Relaxed structures: Ti3ZnN

In Ti3ZnN, every Ti atom was replaced by Zr or Hf. Each began in the structure of Ti3ZnN, and the atoms and the lattice relaxed within its symmetry.

Ti3ZnN (Pm-3m), relaxed in LDA (Quantum ESPRESSO):
{"group": "Pm-3m", "cell": {"a": 4.023}, "sites": [["N", "1b", 0.5, 0.5, 0.5], ["Ti", "3c", 0, 0.5, 0.5], ["Zn", "1a", 0, 0, 0]]}

Ti3ZnN (Pm-3m), relaxed in revTPSS (VASP):
{"group": "Pm-3m", "cell": {"a": 4.078}, "sites": [["N", "1b", 0.5, 0.5, 0.5], ["Ti", "3c", 0, 0.5, 0.5], ["Zn", "1a", 0, 0, 0]]}

Ti3ZnN (Pm-3m), relaxed in MS1 (VASP):
{"group": "Pm-3m", "cell": {"a": 4.101}, "sites": [["N", "1b", 0.5, 0.5, 0.5], ["Ti", "3c", 0, 0.5, 0.5], ["Zn", "1a", 0, 0, 0]]}

Ti3ZnN (Pm-3m), relaxed in HSE06 (our DFT code):
{"group": "Pm-3m", "cell": {"a": 4.074}, "sites": [["N", "1b", 0.5, 0.5, 0.5], ["Ti", "3c", 0, 0.5, 0.5], ["Zn", "1a", 0, 0, 0]]}

Ti3ZnN (Pm-3m), relaxed in HISS+SOC (our DFT code):
{"group": "Pm-3m", "cell": {"a": 4.058}, "sites": [["N", "1b", 0.5, 0.5, 0.5], ["Ti", "3c", 0, 0.5, 0.5], ["Zn", "1a", 0, 0, 0]]}

Zr3ZnN (Pm-3m), unstable to distortion according to a learned potential, relaxed in r2SCAN (our DFT code):
{"group": "Pm-3m", "cell": {"a": 4.434}, "sites": [["N", "1b", 0.5, 0.5, 0.5], ["Zn", "1a", 0, 0, 0], ["Zr", "3c", 0, 0.5, 0.5]]}

Zr3ZnN (Pm-3m), unstable to distortion according to a learned potential, relaxed in PBEsol (our DFT code):
{"group": "Pm-3m", "cell": {"a": 4.398}, "sites": [["N", "1b", 0.5, 0.5, 0.5], ["Zn", "1a", 0, 0, 0], ["Zr", "3c", 0, 0.5, 0.5]]}

Zr3ZnN (Pm-3m), unstable to distortion according to a learned potential, relaxed in revTPSS (VASP):
{"group": "Pm-3m", "cell": {"a": 4.417}, "sites": [["N", "1b", 0.5, 0.5, 0.5], ["Zn", "1a", 0, 0, 0], ["Zr", "3c", 0, 0.5, 0.5]]}

Zr3ZnN (Pm-3m), unstable to distortion according to a learned potential, relaxed in MS1 (VASP):
{"group": "Pm-3m", "cell": {"a": 4.436}, "sites": [["N", "1b", 0.5, 0.5, 0.5], ["Zn", "1a", 0, 0, 0], ["Zr", "3c", 0, 0.5, 0.5]]}

Zr3ZnN (Pm-3m), unstable to distortion according to a learned potential, relaxed in HSE06 (our DFT code):
{"group": "Pm-3m", "cell": {"a": 4.424}, "sites": [["N", "1b", 0.5, 0.5, 0.5], ["Zn", "1a", 0, 0, 0], ["Zr", "3c", 0, 0.5, 0.5]]}

Zr3ZnN (Pm-3m), unstable to distortion according to a learned potential, relaxed in HISS+SOC (our DFT code):
{"group": "Pm-3m", "cell": {"a": 4.418}, "sites": [["N", "1b", 0.5, 0.5, 0.5], ["Zn", "1a", 0, 0, 0], ["Zr", "3c", 0, 0.5, 0.5]]}

Zr3ZnN (Pm-3m), unstable to distortion according to a learned potential, relaxed in LDA (SIESTA):
{"group": "Pm-3m", "cell": {"a": 4.369}, "sites": [["N", "1b", 0.5, 0.5, 0.5], ["Zn", "1a", 0, 0, 0], ["Zr", "3c", 0, 0.5, 0.5]]}

Hf3ZnN (Pm-3m), unstable to distortion according to a learned potential, relaxed in r2SCAN (our DFT code):
{"group": "Pm-3m", "cell": {"a": 4.369}, "sites": [["Hf", "3c", 0, 0.5, 0.5], ["N", "1b", 0.5, 0.5, 0.5], ["Zn", "1a", 0, 0, 0]]}

Hf3ZnN (Pm-3m), unstable to distortion according to a learned potential, relaxed in PBEsol (our DFT code):
{"group": "Pm-3m", "cell": {"a": 4.344}, "sites": [["Hf", "3c", 0, 0.5, 0.5], ["N", "1b", 0.5, 0.5, 0.5], ["Zn", "1a", 0, 0, 0]]}

Hf3ZnN (Pm-3m), unstable to distortion according to a learned potential, relaxed in LDA (Quantum ESPRESSO):
{"group": "Pm-3m", "cell": {"a": 4.306}, "sites": [["Hf", "3c", 0, 0.5, 0.5], ["N", "1b", 0.5, 0.5, 0.5], ["Zn", "1a", 0, 0, 0]]}

Hf3ZnN (Pm-3m), unstable to distortion according to a learned potential, relaxed in revTPSS (VASP):
{"group": "Pm-3m", "cell": {"a": 4.344}, "sites": [["Hf", "3c", 0, 0.5, 0.5], ["N", "1b", 0.5, 0.5, 0.5], ["Zn", "1a", 0, 0, 0]]}

Hf3ZnN (Pm-3m), unstable to distortion according to a learned potential, relaxed in MS1 (VASP):
{"group": "Pm-3m", "cell": {"a": 4.355}, "sites": [["Hf", "3c", 0, 0.5, 0.5], ["N", "1b", 0.5, 0.5, 0.5], ["Zn", "1a", 0, 0, 0]]}

Hf3ZnN (Pm-3m), unstable to distortion according to a learned potential, relaxed in HSE06 (our DFT code):
{"group": "Pm-3m", "cell": {"a": 4.38}, "sites": [["Hf", "3c", 0, 0.5, 0.5], ["N", "1b", 0.5, 0.5, 0.5], ["Zn", "1a", 0, 0, 0]]}

Hf3ZnN (Pm-3m), unstable to distortion according to a learned potential, relaxed in HISS+SOC (our DFT code):
{"group": "Pm-3m", "cell": {"a": 4.367}, "sites": [["Hf", "3c", 0, 0.5, 0.5], ["N", "1b", 0.5, 0.5, 0.5], ["Zn", "1a", 0, 0, 0]]}

Zr3ZnN (Pm-3m), held on the lattice of Ti3ZnN, relaxed in r2SCAN (our DFT code):
{"group": "Pm-3m", "cell": {"a": 4.086}, "sites": [["N", "1b", 0.5, 0.5, 0.5], ["Zn", "1a", 0, 0, 0], ["Zr", "3c", 0, 0.5, 0.5]]}

Zr3ZnN (Pm-3m), held on the lattice of Ti3ZnN, relaxed in PBEsol (our DFT code):
{"group": "Pm-3m", "cell": {"a": 4.059}, "sites": [["N", "1b", 0.5, 0.5, 0.5], ["Zn", "1a", 0, 0, 0], ["Zr", "3c", 0, 0.5, 0.5]]}

Zr3ZnN (Pm-3m), held on the lattice of Ti3ZnN, relaxed in revTPSS (VASP):
{"group": "Pm-3m", "cell": {"a": 4.078}, "sites": [["N", "1b", 0.5, 0.5, 0.5], ["Zn", "1a", 0, 0, 0], ["Zr", "3c", 0, 0.5, 0.5]]}

Zr3ZnN (Pm-3m), held on the lattice of Ti3ZnN, relaxed in MS1 (VASP):
{"group": "Pm-3m", "cell": {"a": 4.1}, "sites": [["N", "1b", 0.5, 0.5, 0.5], ["Zn", "1a", 0, 0, 0], ["Zr", "3c", 0, 0.5, 0.5]]}

Zr3ZnN (Pm-3m), held on the lattice of Ti3ZnN, relaxed in HSE06 (our DFT code):
{"group": "Pm-3m", "cell": {"a": 4.074}, "sites": [["N", "1b", 0.5, 0.5, 0.5], ["Zn", "1a", 0, 0, 0], ["Zr", "3c", 0, 0.5, 0.5]]}

Zr3ZnN (Pm-3m), held on the lattice of Ti3ZnN, relaxed in HISS+SOC (our DFT code):
{"group": "Pm-3m", "cell": {"a": 4.058}, "sites": [["N", "1b", 0.5, 0.5, 0.5], ["Zn", "1a", 0, 0, 0], ["Zr", "3c", 0, 0.5, 0.5]]}

Zr3ZnN (Pm-3m), held on the lattice of Ti3ZnN, relaxed in LDA (SIESTA):
{"group": "Pm-3m", "cell": {"a": 4.026}, "sites": [["N", "1b", 0.5, 0.5, 0.5], ["Zn", "1a", 0, 0, 0], ["Zr", "3c", 0, 0.5, 0.5]]}
